Crystal record: NaAgTiWO6 (R3)

NaAgTiWO6 was modelled from Li2TiWO6 (R3; itself made from LiNbO3 by substitution) by replacing Li by Na, then replacing 50% of the Na by Ag in an ordered pattern.

The geometry is from PBE (Quantum ESPRESSO, 50 Ry cutoff) under symmetry constraints. Single-point runs followed with G0W0@PBEsol (VASP). Values from local-orbital LDA+U (SIESTA; U = 3.5 eV on Ti 3d) follow a separate relaxation.

Computing times, on virtual CPUs of a shared server
Method | k-points | One run
PBE (Quantum ESPRESSO) | 5×5×5 | 3.1 min on 2 CPUs
LDA+U (SIESTA) | 5×5×5 | not given
MS2 (GPAW) | 5×5×5 | not given
HSEsol (VASP) | 3×3×3 | not given
G0W0@PBEsol (VASP) | 3×3×3 | not given
One run is the wall time to compute the 10-atom cell from scratch, at fixed geometry with those k-points, plus any analysis of its bands, orbitals and charges, which differs between methods.

The G0W0@PBEsol k-mesh misses a band edge, which was reached by a step of 0.13 eV along the PBE bands. Spin-orbit coupling is left out of the properties listed below, though the crystal holds W.

The crystal is trigonal, R3 (No. 146, hexagonal axes), with a = 5.478 Å, c = 13.692 Å. Its sites are Ag 3a (0, 0, 0.7544); Na 3a (0, 0, 0.2415); O 9b (0.4482, 0.0040, 0.2627), 9b (0.2188, 0.3297, 0.0938); Ti 3a (0, 0, 0.4932); W 3a (0, 0, 0.9980). Na has 6 O at 2.46 to 2.57 Å; Ti has 6 O at 1.86 to 2.15 Å; Ag has 3 O at 2.44 Å.

Property | PBE | G0W0@PBEsol | LDA+U
Band gap (eV) | 1.79 | 3.39 | 1.08
Formation energy (eV/atom) | −2.057 | n/a | n/a
Volume per atom (Å³) | 11.86 | n/a | 11.00
Harmonic-mean electron mass (m_e) | 1.219 | n/a | 0.468

In PBE the gap is indirect; the valence edge is mainly Ag d and O p; the conduction edge is mainly Ti d and W d.

At 0 K, PBE finds no imaginary vibration at the zone centre, though LDA+U finds it unstable against strain.